Relaxed structures: Ga2NAs

Biaxial strain was applied to Ga2NAs in the (0001) plane. Positive strain is tensile. Indices refer to the conventional cell of the ordered crystal (P3m1). The atoms and the rest of the lattice relaxed, so that the only stress is the imposed one.

Ga2NAs (P3m1), -2.4% biaxial strain in the (0001) plane, relaxed in PBEsol (VASP):
{"group": "P3m1", "cell": {"a": 3.486, "c": 6.1}, "sites": [["As", "1a", 0, 0, 0.1369], ["Ga", "1a", 0, 0, 0.541], ["Ga", "1b", "1/3", "2/3", 0.9458], ["N", "1b", "1/3", "2/3", 0.6264]]}

Ga2NAs (P3m1), -1.2% biaxial strain in the (0001) plane, relaxed in PBEsol (VASP):
{"group": "P3m1", "cell": {"a": 3.528, "c": 6.06}, "sites": [["As", "1a", 0, 0, 0.1351], ["Ga", "1a", 0, 0, 0.5415], ["Ga", "1b", "1/3", "2/3", 0.9475], ["N", "1b", "1/3", "2/3", 0.626]]}

Ga2NAs (P3m1), +1.2% biaxial strain in the (0001) plane, relaxed in PBEsol (VASP):
{"group": "P3m1", "cell": {"a": 3.614, "c": 5.989}, "sites": [["As", "1a", 0, 0, 0.1315], ["Ga", "1a", 0, 0, 0.5424], ["Ga", "1b", "1/3", "2/3", 0.9507], ["N", "1b", "1/3", "2/3", 0.6254]]}

Ga2NAs (P3m1), +2.4% biaxial strain in the (0001) plane, relaxed in PBEsol (VASP):
{"group": "P3m1", "cell": {"a": 3.657, "c": 5.955}, "sites": [["As", "1a", 0, 0, 0.1297], ["Ga", "1a", 0, 0, 0.5428], ["Ga", "1b", "1/3", "2/3", 0.9523], ["N", "1b", "1/3", "2/3", 0.6252]]}

Ga2NAs (P3m1), +2.4% biaxial strain in the (0001) plane, other dimensions held, relaxed in PBEsol (VASP):
{"group": "P3m1", "cell": {"a": 3.657, "c": 6.024}, "sites": [["As", "1a", 0, 0, 0.1298], ["Ga", "1a", 0, 0, 0.5423], ["Ga", "1b", "1/3", "2/3", 0.9513], ["N", "1b", "1/3", "2/3", 0.6265]]}
